Relaxed structures: SrFCl

In SrFCl, every Sr atom was replaced by Ca, Ba or Pb. Each began in the structure of SrFCl, and the atoms and the lattice relaxed within its symmetry.

SrFCl (P4/nmm), relaxed in LDA (VASP):
{"group": "P4/nmm", "origin": 2, "cell": {"a": 4.027, "c": 6.807}, "sites": [["Cl", "2c", 0.25, 0.25, 0.3562], ["F", "2a", 0.25, 0.75, 0], ["Sr", "2c", 0.25, 0.25, 0.7975]]}

CaFCl (P4/nmm), relaxed in LDA (VASP):
{"group": "P4/nmm", "origin": 2, "cell": {"a": 3.788, "c": 6.634}, "sites": [["Ca", "2c", 0.25, 0.25, 0.8029], ["Cl", "2c", 0.25, 0.25, 0.3576], ["F", "2a", 0.25, 0.75, 0]]}

BaFCl (P4/nmm), relaxed in LDA (VASP):
{"group": "P4/nmm", "origin": 2, "cell": {"a": 4.31, "c": 7.081}, "sites": [["Ba", "2c", 0.25, 0.25, 0.7933], ["Cl", "2c", 0.25, 0.25, 0.351], ["F", "2a", 0.25, 0.75, 0]]}

PbFCl (P4/nmm), relaxed in LDA (VASP):
{"group": "P4/nmm", "origin": 2, "cell": {"a": 4.017, "c": 7.068}, "sites": [["Cl", "2c", 0.25, 0.25, 0.3533], ["F", "2a", 0.25, 0.75, 0], ["Pb", "2c", 0.25, 0.25, 0.7916]]}

CaFCl (P4/nmm), held on the lattice of SrFCl, relaxed in LDA (VASP):
{"group": "P4/nmm", "origin": 2, "cell": {"a": 4.027, "c": 6.807}, "sites": [["Ca", "2c", 0.25, 0.25, 0.8147], ["Cl", "2c", 0.25, 0.25, 0.349], ["F", "2a", 0.25, 0.75, 0]]}
